Relaxed structures: PdNi3

Films of PdNi3 with (110) faces were cut to different thicknesses. Each has the bulk's composition, and bare surfaces. Indices refer to the conventional cell of the ordered crystal (Pmmm). On the cubic axes of the simpler crystal in which Ni and Pd aren't told apart, (110) is of the type {111}. The in-plane lattice was held at the bulk's, and all atoms relaxed.

The (110) surface of PdNi3 (Pmmm), 4.1 Å film, spin-polarized, relaxed in PBEsol (VASP):
8
Lattice="5.1356 0 0 0 4.3345 0 0 0 15.0722" pbc="T T F"
Pd 0 0.619 6.409
Ni 2.568 0.598 6.558
Ni 1.347 2.771 6.582
Ni 3.788 2.771 6.582
Ni 1.347 1.303 8.491
Ni 3.788 1.303 8.491
Ni 2.568 3.475 8.514
Pd 0 3.454 8.663

The (110) surface of PdNi3 (Pmmm), 6.2 Å film, spin-polarized, relaxed in PBEsol (VASP):
12
Lattice="5.1356 0 0 0 4.3345 0 0 0 17.1444" pbc="T T F"
Pd 0 0.627 6.414
Ni 2.568 0.573 6.611
Ni 1.37 2.747 6.569
Ni 3.766 2.747 6.569
Ni 1.331 1.271 8.572
Ni 3.805 1.271 8.572
Pd 0 3.438 8.572
Ni 2.568 3.438 8.572
Ni 2.568 1.968 10.534
Ni 1.37 4.129 10.575
Ni 3.766 4.129 10.575
Pd 0 1.915 10.731

The (110) surface of PdNi3 (Pmmm), 8.3 Å film, spin-polarized, relaxed in PBEsol (VASP):
16
Lattice="5.1356 0 0 0 4.3345 0 0 0 19.2167" pbc="T T F"
Pd 0 0.603 6.399
Ni 2.568 0.539 6.605
Ni 1.374 2.723 6.582
Ni 3.762 2.723 6.582
Ni 1.351 1.248 8.569
Ni 3.784 1.248 8.569
Pd 0 3.439 8.566
Ni 2.568 3.413 8.614
Ni 2.568 1.932 10.603
Ni 1.351 4.096 10.647
Ni 3.784 4.096 10.647
Pd 0 1.905 10.651
Ni 2.568 0.47 12.612
Ni 1.374 2.622 12.635
Ni 3.762 2.622 12.635
Pd 0 0.407 12.818
